Cubic IrRhAgGa from first principles

IrRhAgGa was derived from IrRhZnGa (F-43m) by replacing Zn by Ag.

How was it computed?
Structure relaxed by r2SCAN in our DFT code. Also run on that structure: RPA@r2SCAN (VASP). Relaxed separately: the hybrid HSE06 (our DFT code) and PBEsol (our DFT code).

Computing times, on virtual CPUs of a shared AMD EPYC server
Method | k-points | One run
r2SCAN (our DFT code) | 11×11×11 | 42 s on 1 CPU
PBEsol (our DFT code) | 11×11×11 | 23 s on 1 CPU
MN12-L (VASP) | 11×11×11 | not given
MS2 (GPAW) | 11×11×11 | not given
HSE06 (our DFT code) | 9×9×9 | 43 s on 4 CPUs
RPA@r2SCAN (VASP) | n/a | not given
One run is the wall time to compute the 4-atom cell from scratch, at fixed geometry with those k-points, plus any analysis of its bands, orbitals and charges, which differs between methods. The RPA's time for a cell covers about twenty starts of its program, on the primitive cell and several k-meshes, which count as one run.

The RPA's numerical error is about 5 meV per atom in a crystal with a clear gap and 15 in one without, or at times three times that, so it doesn't resolve smaller differences. HSE06 tends to make a metal's bands too wide and its moments too large, so a GGA is often nearer to measurement. The density of states is a broadened average over interpolated bands, and can be 20% or more from the value at the Fermi level itself.

Where are the atoms?
The crystal is cubic (F-43m). Its primitive cell in JSON:
{"lattice_angstrom": [[-3.082, -2.1793, -2.1793], [0.0, -4.3585, 0.0], [-3.082, -2.1793, 2.1793]], "species": ["Ag", "Ga", "Rh", "Ir"], "fractional": [[0.75, 0.75, 0.75], [0.25, 0.25, 0.25], [0.0, 0.0, 0.0], [0.5, 0.5, 0.5]]}

What is known of its stability?
At 0 K, r2SCAN finds no imaginary vibration at the zone centre.

What does the calculation predict?
Formation energy (eV/atom): r2SCAN gives −0.013, HSE06 gives −0.079, PBEsol gives −0.004, RPA@r2SCAN gives −0.024
Volume per atom (Å³): r2SCAN gives 14.64, HSE06 gives 14.60, PBEsol gives 14.42
Bulk modulus (GPa): HSE06 gives 208, PBEsol gives 218
Density of states at E_F (states/eV per atom): r2SCAN gives 0.91, HSE06 gives 0.52, PBEsol gives 1.01
Shear modulus (GPa): HSE06 gives 55, PBEsol gives 52
Debye temperature from elasticity (K): HSE06 gives 278, PBEsol gives 270

It has no band gap in r2SCAN, and the states at the Fermi level are mainly Ir d and Rh d. It has none in HSE06 either.